CsKBi2O4 (C2)

CsKBi2O4 was built from CsSbO2 (C2/c) by replacing 50% of the Cs by K in an ordered pattern, then replacing Sb by Bi.

How was it computed?
r2SCAN: meta-GGA DFT (our DFT code), gave the structure
HSE06: hybrid DFT (our DFT code), at the r2SCAN geometry
PBEsol: plane-wave DFT (our DFT code), relaxed for itself

Computing times, on virtual CPUs of a shared AMD EPYC server
Method | k-points | One run
r2SCAN (our DFT code) | 5×5×6 | 1.7 min on 1 CPU
PBEsol (our DFT code) | 5×5×6 | 77 s on 1 CPU
r2SCAN+D3(BJ) (our DFT code) | 5×5×6 | 58 s on 1 CPU
TASK (VASP) | 5×5×6 | not given
HSE06 (our DFT code) | 3×3×3 | 58 s on 1 CPU
r2SCANh (our DFT code) | 3×3×3 | 72 s on 1 CPU
HSE06+BSE (VASP) | 5×5×6 | not given
One run is the wall time to compute the 8-atom cell from scratch, at fixed geometry with those k-points, plus any analysis of its bands, orbitals and charges, which differs between methods. The time of a method with +BSE in its name includes its semilocal bands and screening, but not the run whose gap it borrows.

Spin-orbit coupling is left out of the properties listed below, though the crystal holds Bi.

Where are the atoms?
The crystal is monoclinic (C2). Its primitive cell in JSON:
{"lattice_angstrom": [[4.0558, -4.4569, -0.164], [4.0558, 4.4569, -0.164], [-3.132, 0.0, 5.076]], "species": ["O", "O", "O", "O", "Bi", "Bi", "K", "Cs"], "fractional": [[0.7329, 0.6293, 0.2106], [0.2582, 0.373, 0.7804], [0.3707, 0.2671, 0.2894], [0.627, 0.7418, 0.7196], [0.405, 0.595, 0.25], [0.5915, 0.4085, 0.75], [0.8731, 0.1269, 0.25], [0.1417, 0.8583, 0.75]]}

What is known of its stability?
At 0 K, r2SCAN finds no imaginary vibration at the zone centre, though the machine-learned potential SevenNet-0 finds it unstable, with imaginary vibration at the zone centre (down to 35i cm⁻¹).

What does the calculation predict?
Property | Method and value
Band gap (eV) | r2SCAN gives 2.55, HSE06 gives 3.19, PBEsol gives 2.11
Formation energy (eV/atom) | r2SCAN gives −1.447, PBEsol gives −1.368
Volume per atom (Å³) | r2SCAN gives 22.37, PBEsol gives 21.88
Mean static permittivity | r2SCAN gives 15.2, PBEsol gives 14.2

In r2SCAN the gap is nearly direct; the valence edge is mainly O p; the conduction edge is mainly Bi p. Excitons were added by the Bethe-Salpeter equation (HSE06+BSE, in VASP), on r2SCAN bands moved rigidly to the gap of HSE06. In tests, such excitons' binding energies lay 10 to 90% above those of published calculations. The ions are held still. In a polar crystal their screening weakens the real binding, at times severalfold if it is well under 1 eV. In HSE06+BSE, the lowest direct exciton's binding energy is 0.75 eV. The binding energy counts from the smallest direct gap, and that exciton is dark or weak.